Relaxed structures: CdGeAs2

In CdGeAs2, every As atom was replaced by N or Bi. Each began in the structure of CdGeAs2, and the atoms and the lattice relaxed within its symmetry.

CdGeBi2 (I-42d), relaxed in HSE06 (our DFT code):
{"group": "I-42d", "cell": {"a": 6.618, "c": 12.696}, "sites": [["Bi", "8d", 0.2308, 0.75, 0.625], ["Cd", "4a", 0, 0, 0], ["Ge", "4b", 0, 0, 0.5]]}

CdGeBi2 (I-42d), relaxed in LDA (CP2K):
{"group": "I-42d", "cell": {"a": 6.491, "c": 12.527}, "sites": [["Bi", "8d", 0.2341, 0.75, 0.625], ["Cd", "4a", 0, 0, 0], ["Ge", "4b", 0, 0, 0.5]]}
